AuGeSb (P3m1)

This crystal was built from AuSnAs (P3m1) by replacing Sn by Ge, then replacing As by Sb.

Method
Our DFT code relaxed the cell in PBEsol, with our DFT code's soft PAW datasets, plane waves to 420 eV, Gaussian smearing of 0.1 eV. A copy was also relaxed with the hybrid HSE06 (our DFT code), the machine-learned potential PET-OMat-S and r2SCAN (our DFT code).

Computing times, on virtual CPUs of a shared AMD EPYC server
Method | k-points | One run
PBEsol (our DFT code) | 13×13×8 | 53 s on 1 CPU
r2SCAN (our DFT code) | 13×13×8 | 33 s on 1 CPU
HSE06 (our DFT code) | 11×11×7 | 39 s on 6 CPUs
RPA@r2SCAN (VASP) | n/a | not given
PET-OMat-S | n/a | under 1 s on 1 CPU
One run is the wall time to compute the 3-atom cell from scratch, at fixed geometry with those k-points, plus any analysis of its bands, orbitals and charges, which differs between methods. The RPA's time for a cell covers about twenty starts of its program, on the primitive cell and several k-meshes, which count as one run.

PBEsol: This metal's shear constants change too much with the k-mesh or smearing to give. The Fermi velocity is from interpolated bands, which at times puts it 10 to 20% too low. HSE06 tends to make a metal's bands too wide and its moments too large, so a GGA is often nearer to measurement. The density of states is a broadened average over interpolated bands, and can be 20% or more from the value at the Fermi level itself.

Structure
The crystal is trigonal, P3m1 (No. 156), with a = 3.886 Å, c = 4.920 Å. Its sites are Sb 1c (2/3, 1/3, 0.703); Ge 1b (1/3, 2/3, 0.315); Au 1a (0, 0, 0.039).

Properties
Property | PBEsol | HSE06 | PET-OMat-S | r2SCAN
Formation energy (eV/atom) | 0.016 | 0.129 | 0.051 | 0.105
Volume per atom (Å³) | 21.45 | 21.78 | 22.69 | 21.86
Bulk modulus (GPa) | 83 | 80 | 32 | 82
Density of states at E_F (states/eV per atom) | 0.43 | 0.38 | n/a | 0.43
Highest phonon at Γ (cm⁻¹) | 139 | 129 | 134 | 130
Mean Fermi velocity (10⁵ m/s) | 11.7 | 12.8 | n/a | 11.9

It has no band gap in PBEsol. It has none in HSE06 either. TM in the program VASP has no result, as its relaxation didn't settle in 14 steps.

Stability
At 0 K, PBEsol finds no imaginary vibration at the zone centre. The RPA's numerical error is about 5 meV per atom in a crystal with a clear gap and 15 in one without, or at times three times that, so it doesn't resolve smaller differences. In RPA@r2SCAN (VASP), at the PBEsol geometry and so with some strain energy, this crystal's formation energy from the elements is 0.148 eV/atom.